Computed properties of Nb3Ru4Al (R-3m)

This crystal was derived from Nb3Ru4In (R-3m) by replacing In by Al.

How was it computed?
We optimised the atoms and lattice with plane-wave PBEsol, keeping the symmetry. For comparison we relaxed it with the hybrid HSE06, the machine-learned potential PET-MAD-S 1.6 and r2SCAN.

Computing times, on virtual CPUs of a shared AMD EPYC server
Method | k-points | One run
PBEsol | 9×9×9 | 50 s on 1 CPU
r2SCAN | 9×9×9 | 63 s on 1 CPU
HSE06 | 7×7×7 | 1.7 min on 6 CPUs
PET-MAD-S 1.6 | n/a | under 1 s on 1 CPU
One run is the wall time to compute the 8-atom cell from scratch, at fixed geometry with those k-points, plus any analysis of its bands, orbitals and charges, which differs between methods.

HSE06 tends to make a metal's bands too wide and its moments too large, so a GGA is often nearer to measurement. The density of states is a broadened average over interpolated bands, and can be 20% or more from the value at the Fermi level itself. A review of the runs doubts the density of states, as the average over energy may be far from the value at the Fermi level itself, and can even change the other way.

Where are the atoms?
The crystal is trigonal (R-3m). Its primitive cell in POSCAR format:
Nb3Ru4Al
1.0
4.3644 0 0
-2.1822 -3.7797 0
0 2.5198 -7.2254
Nb Ru Al
3 4 1
Direct
0 0 0
0.7515 0.503 0.2545
0.2485 0.497 0.7455
0.8738 0.7475 0.6213
0.1262 0.2525 0.3787
0.6219 0.2437 0.8656
0.3781 0.7563 0.1344
0.5 0 0.5

What does the calculation predict?
Property | PBEsol | HSE06 | PET-MAD-S 1.6 | r2SCAN
Formation energy (eV/atom) | −0.397 | −0.612 | −0.478 | −0.478
Volume per atom (Å³) | 14.90 | 14.91 | 15.39 | 15.15
Bulk modulus (GPa) | 252 | 262 | 193 | 247
Density of states at E_F (states/eV per atom) | 0.91 | 0.53 | n/a | 0.87
Shear modulus (GPa) | 55 | 72 | 75 | 56
Debye temperature from elasticity (K) | 322 | 368 | 375 | 326
Highest phonon at Γ (cm⁻¹) | 316 | n/a | 278 | 316

It has no band gap in PBEsol, and the states at the Fermi level are mainly Ru d and Nb d. It has none in HSE06 either.

What is known of its stability?
At 0 K, PBEsol finds no imaginary vibration at the zone centre.